Relaxed structures: CaCu2As2

Films of CaCu2As2 with (100) faces were cut to different thicknesses. Each has the bulk's composition, and bare surfaces. Indices refer to the conventional cell of the ordered crystal (P4/nmm). The in-plane lattice was held at the bulk's, and all atoms relaxed.

The (100) surface of CaCu2As2 (P4/nmm), 4.1 Å film, relaxed in r2SCAN:
10
Lattice="4.1534 0 0 0 10.2014 0 0 0 15.055" pbc="T T F"
As 2.077 5.059 6.112
Cu 0 4.069 6.63
Ca 0 7.209 6.593
As 0 1.587 6.703
Cu 2.077 0.416 7.001
Cu 0 9.786 8.054
Cu 2.077 6.132 8.425
As 2.077 8.614 8.352
Ca 2.077 2.993 8.462
As 0 5.143 8.943

The (100) surface of CaCu2As2 (P4/nmm), 4.1 Å film, relaxed in PBEsol:
10
Lattice="4.1112 0 0 0 10.17 0 0 0 15.055" pbc="T T F"
As 2.056 5.056 6.138
Cu 0 4.038 6.637
Ca 0 7.189 6.599
As 0 1.592 6.693
Cu 2.056 0.417 7.013
Cu 0 9.753 8.042
Cu 2.056 6.132 8.418
As 2.056 8.578 8.362
Ca 2.056 2.981 8.456
As 0 5.114 8.917

The (100) surface of CaCu2As2 (P4/nmm), 6.2 Å film, relaxed in r2SCAN:
15
Lattice="4.1534 0 0 0 10.2014 0 0 0 17.11" pbc="T T F"
As 2.077 5.157 6.226
As 0 1.39 6.39
Cu 0 3.804 6.428
Ca 0 7.433 6.644
Cu 2.077 0.259 6.956
Cu 0 0.154 8.555
Ca 2.077 2.734 8.555
As 0 4.985 8.555
Cu 2.077 6.159 8.555
As 2.077 8.638 8.555
Cu 2.077 0.259 10.154
Ca 0 7.433 10.466
As 0 1.39 10.72
Cu 0 3.804 10.682
As 2.077 5.157 10.884

The (100) surface of CaCu2As2 (P4/nmm), 6.2 Å film, relaxed in PBEsol:
15
Lattice="4.1112 0 0 0 10.17 0 0 0 17.11" pbc="T T F"
As 2.056 5.132 6.266
As 0 1.386 6.396
Cu 0 3.78 6.453
Ca 0 7.422 6.659
Cu 2.056 0.254 6.953
Cu 0 0.135 8.555
Ca 2.056 2.713 8.555
As 0 4.974 8.555
Cu 2.056 6.18 8.555
As 2.056 8.628 8.555
Cu 2.056 0.254 10.158
Ca 0 7.422 10.451
As 0 1.386 10.714
Cu 0 3.78 10.657
As 2.056 5.132 10.844

The (100) surface of CaCu2As2 (P4/nmm), 8.2 Å film, relaxed in r2SCAN:
20
Lattice="4.1534 0 0 0 10.2014 0 0 0 19.165" pbc="T T F"
As 2.077 5.201 6.121
As 0 1.422 6.437
Cu 0 3.88 6.399
Ca 0 7.551 6.606
Cu 2.077 0.274 6.883
Cu 2.077 6.308 8.382
Cu 0 0.059 8.521
Ca 2.077 2.707 8.49
As 0 5.051 8.535
As 2.077 8.746 8.528
As 0 1.456 10.637
As 2.077 5.151 10.63
Cu 2.077 10.143 10.644
Ca 0 7.494 10.675
Cu 0 3.894 10.783
Cu 0 9.928 12.282
Ca 2.077 2.65 12.559
As 2.077 8.779 12.728
Cu 2.077 6.322 12.766
As 0 5.001 13.044

The (100) surface of CaCu2As2 (P4/nmm), 8.2 Å film, relaxed in PBEsol:
20
Lattice="4.1112 0 0 0 10.17 0 0 0 19.165" pbc="T T F"
As 2.056 5.134 6.243
As 0 1.383 6.438
Cu 0 3.798 6.451
Ca 0 7.553 6.667
Cu 2.056 0.238 6.885
Cu 0 0.049 8.546
Ca 2.056 2.655 8.505
As 0 5.049 8.518
Cu 2.056 6.327 8.459
As 2.056 8.728 8.555
As 0 1.442 10.61
As 2.056 5.121 10.647
Cu 2.056 10.121 10.619
Cu 0 3.843 10.706
Ca 0 7.515 10.66
Cu 0 9.932 12.28
Ca 2.056 2.617 12.498
Cu 2.056 6.372 12.714
As 2.056 8.787 12.727
As 0 5.036 12.922
